Computed properties of CrFe2Rh (I4/mmm)

The starting structure is a calculated one from the Alexandria database (agm004120199).

Structure relaxed by PBEsol in our DFT code. Also run on that structure: TASK (VASP). Relaxed separately: the machine-learned potential MACE-MPA-0.

Computing times, on virtual CPUs of a shared Intel Xeon server
Method | k-points | One run
PBEsol (our DFT code) | 13×13×13 | 91 s on 1 CPU
TASK (VASP) | 13×13×13 | not given
r2SCAN (our DFT code) | 13×13×13 | 82 s on 1 CPU
RPA@PBEsol (VASP) | n/a | not given
MACE-MPA-0 | n/a | under 1 s on 1 CPU
PBEsol+DMFT (w2dynamics) | 18×18×18 | not given
One run is the wall time to compute the 4-atom cell from scratch, at fixed geometry with those k-points, plus any analysis of its bands, orbitals and charges, which differs between methods. The RPA's time for a cell covers about twenty starts of its program, on the primitive cell and several k-meshes, which count as one run. DMFT's k-points and times are for primitive cells, which can have fewer atoms, and one run covers its bands and all the iterations of its loop.

The Fermi velocity is from interpolated bands, which at times puts it 10 to 20% too low. TASK is a meta-GGA for band gaps, whose exchange depends strongly on the kinetic energy density, with LDA correlation. The density of states is a broadened average over interpolated bands, and can be 20% or more from the value at the Fermi level itself. Bulk CrFe2Rh was computed with parallel spins. At its relaxed geometry under PBEsol, the lower of two antiparallel starts ends about 40 meV per magnetic atom higher, and no other order was tried.

The crystal is tetragonal (I4/mmm). Its primitive cell in fractional coordinates:
a, b, c = 4.436, 4.436, 4.436 Å; α, β, γ = 132.06°, 132.06°, 70.13°
Cr 0 0 0
Fe 0.75 0.25 0.5
Fe 0.25 0.75 0.5
Rh 0.5 0.5 0

At 0 K, PBEsol finds no imaginary vibration at the zone centre. The RPA's numerical error is about 5 meV per atom in a crystal with a clear gap and 15 in one without (40 in a magnetic metal), or at times three times that, so it doesn't resolve smaller differences. Its formation energies count from magnetic elements whose own energies can be 0.1 to 0.2 eV per atom off. In RPA@PBEsol (VASP), at the PBEsol geometry and so with some strain energy, this crystal's formation energy from the elements is −0.004 eV/atom.

Property | Method and value
Formation energy (eV/atom) | MACE-MPA-0 gives 0.019
Spin moment per atom (μB) | TASK gives 2.31
Volume per atom (Å³) | MACE-MPA-0 gives 12.45
Bulk modulus (GPa) | MACE-MPA-0 gives 149
Density of states at E_F (states/eV per atom) | TASK gives 1.34
Mean Fermi velocity (10⁵ m/s) | TASK gives 2.8

The hybrid HSE06 in our DFT code has no result, as its electronic state failed the program's own checks. Dynamical mean-field theory (PBEsol+DMFT in w2dynamics; U = 4.5 eV and J = 0.7 eV on Cr d; U = 6.6 eV and J = 0.82 eV on Fe d; U = 4.5 eV and J = 0.67 eV on Rh d) describes the paramagnet at 600 K. Such results depend on U and J. The paramagnet is a Fermi liquid. It has a mass enhancement of 2.0 and unscreened d moments of up to 0.9 μB.